Relaxed structures: VIr3

In VIr3, one Ir atom in 24 was replaced by Ti or Ga. All runs used one cell of 32 atoms, in which the atoms and the lattice relaxed.

VIr3 (Pm-3m), relaxed in r2SCAN+D3(BJ):
{"group": "Pm-3m", "cell": {"a": 3.795}, "sites": [["Ir", "3c", 0, 0.5, 0.5], ["V", "1a", 0, 0, 0]]}

Ti substituting for Ir in VIr3 (Pm-3m), 1 in 24, relaxed in r2SCAN:
{"group": "P4/mmm", "cell": {"a": 7.647, "c": 7.595}, "sites": [["Ir", "1b", 0, 0, 0.5], ["Ir", "1c", 0.5, 0.5, 0], ["Ir", "1d", 0.5, 0.5, 0.5], ["Ir", "2e", 0, 0.5, 0.5], ["Ir", "2f", 0, 0.5, 0], ["Ir", "8s", 0, 0.2504, 0.2493], ["Ir", "8t", 0.2498, 0.5, 0.2508], ["Ti", "1a", 0, 0, 0], ["V", "4j", 0.2564, 0.2564, 0], ["V", "4k", 0.2491, 0.2491, 0.5]]}

Ti substituting for Ir in VIr3 (Pm-3m), 1 in 24, relaxed in PBEsol:
{"group": "P4/mmm", "cell": {"a": 7.612, "c": 7.568}, "sites": [["Ir", "1b", 0, 0, 0.5], ["Ir", "1c", 0.5, 0.5, 0], ["Ir", "1d", 0.5, 0.5, 0.5], ["Ir", "2e", 0, 0.5, 0.5], ["Ir", "2f", 0, 0.5, 0], ["Ir", "8s", 0, 0.2504, 0.2493], ["Ir", "8t", 0.2498, 0.5, 0.2508], ["Ti", "1a", 0, 0, 0], ["V", "4j", 0.2553, 0.2553, 0], ["V", "4k", 0.2495, 0.2495, 0.5]]}

Ti substituting for Ir in VIr3 (Pm-3m), 1 in 24, relaxed in HSE06:
{"group": "P4/mmm", "cell": {"a": 7.61, "c": 7.557}, "sites": [["Ir", "1b", 0, 0, 0.5], ["Ir", "1c", 0.5, 0.5, 0], ["Ir", "1d", 0.5, 0.5, 0.5], ["Ir", "2e", 0, 0.5, 0.5], ["Ir", "2f", 0, 0.5, 0], ["Ir", "8s", 0, 0.2506, 0.2501], ["Ir", "8t", 0.2499, 0.5, 0.2506], ["Ti", "1a", 0, 0, 0], ["V", "4j", 0.2572, 0.2572, 0], ["V", "4k", 0.2486, 0.2486, 0.5]]}

Ti substituting for Ir in VIr3 (Pm-3m), 1 in 24, relaxed in HSE12s:
{"group": "P4/mmm", "cell": {"a": 7.588, "c": 7.537}, "sites": [["Ir", "1b", 0, 0, 0.5], ["Ir", "1c", 0.5, 0.5, 0], ["Ir", "1d", 0.5, 0.5, 0.5], ["Ir", "2e", 0, 0.5, 0.5], ["Ir", "2f", 0, 0.5, 0], ["Ir", "8s", 0, 0.2506, 0.2503], ["Ir", "8t", 0.25, 0.5, 0.2509], ["Ti", "1a", 0, 0, 0], ["V", "4j", 0.2574, 0.2574, 0], ["V", "4k", 0.2486, 0.2486, 0.5]]}

Ga substituting for Ir in VIr3 (Pm-3m), 1 in 24, relaxed in r2SCAN:
{"group": "P4/mmm", "cell": {"a": 7.645, "c": 7.576}, "sites": [["Ga", "1a", 0, 0, 0], ["Ir", "1b", 0, 0, 0.5], ["Ir", "1c", 0.5, 0.5, 0], ["Ir", "1d", 0.5, 0.5, 0.5], ["Ir", "2e", 0, 0.5, 0.5], ["Ir", "2f", 0, 0.5, 0], ["Ir", "8s", 0, 0.2512, 0.2512], ["Ir", "8t", 0.2504, 0.5, 0.2495], ["V", "4j", 0.2552, 0.2552, 0], ["V", "4k", 0.2492, 0.2492, 0.5]]}

Ga substituting for Ir in VIr3 (Pm-3m), 1 in 24, relaxed in PBEsol:
{"group": "P4/mmm", "cell": {"a": 7.611, "c": 7.552}, "sites": [["Ga", "1a", 0, 0, 0], ["Ir", "1b", 0, 0, 0.5], ["Ir", "1c", 0.5, 0.5, 0], ["Ir", "1d", 0.5, 0.5, 0.5], ["Ir", "2e", 0, 0.5, 0.5], ["Ir", "2f", 0, 0.5, 0], ["Ir", "8s", 0, 0.2512, 0.2513], ["Ir", "8t", 0.2504, 0.5, 0.2496], ["V", "4j", 0.255, 0.255, 0], ["V", "4k", 0.2494, 0.2494, 0.5]]}

Ga substituting for Ir in VIr3 (Pm-3m), 1 in 24, relaxed in r2SCAN+D3(BJ):
{"group": "P4/mmm", "cell": {"a": 7.615, "c": 7.547}, "sites": [["Ga", "1a", 0, 0, 0], ["Ir", "1b", 0, 0, 0.5], ["Ir", "1c", 0.5, 0.5, 0], ["Ir", "1d", 0.5, 0.5, 0.5], ["Ir", "2e", 0, 0.5, 0.5], ["Ir", "2f", 0, 0.5, 0], ["Ir", "8s", 0, 0.2511, 0.2509], ["Ir", "8t", 0.2504, 0.5, 0.2496], ["V", "4j", 0.2548, 0.2548, 0], ["V", "4k", 0.2494, 0.2494, 0.5]]}

Ga substituting for Ir in VIr3 (Pm-3m), 1 in 24, relaxed in HSE06:
{"group": "P4/mmm", "cell": {"a": 7.612, "c": 7.533}, "sites": [["Ga", "1a", 0, 0, 0], ["Ir", "1b", 0, 0, 0.5], ["Ir", "1c", 0.5, 0.5, 0], ["Ir", "1d", 0.5, 0.5, 0.5], ["Ir", "2e", 0, 0.5, 0.5], ["Ir", "2f", 0, 0.5, 0], ["Ir", "8s", 0, 0.2515, 0.2519], ["Ir", "8t", 0.2504, 0.5, 0.2492], ["V", "4j", 0.256, 0.256, 0], ["V", "4k", 0.2487, 0.2487, 0.5]]}

Ga substituting for Ir in VIr3 (Pm-3m), 1 in 24, relaxed in HSE12s:
{"group": "P4/mmm", "cell": {"a": 7.593, "c": 7.506}, "sites": [["Ga", "1a", 0, 0, 0], ["Ir", "1b", 0, 0, 0.5], ["Ir", "1c", 0.5, 0.5, 0], ["Ir", "1d", 0.5, 0.5, 0.5], ["Ir", "2e", 0, 0.5, 0.5], ["Ir", "2f", 0, 0.5, 0], ["Ir", "8s", 0, 0.2515, 0.2518], ["Ir", "8t", 0.2504, 0.5, 0.2493], ["V", "4j", 0.2559, 0.2559, 0], ["V", "4k", 0.2487, 0.2487, 0.5]]}
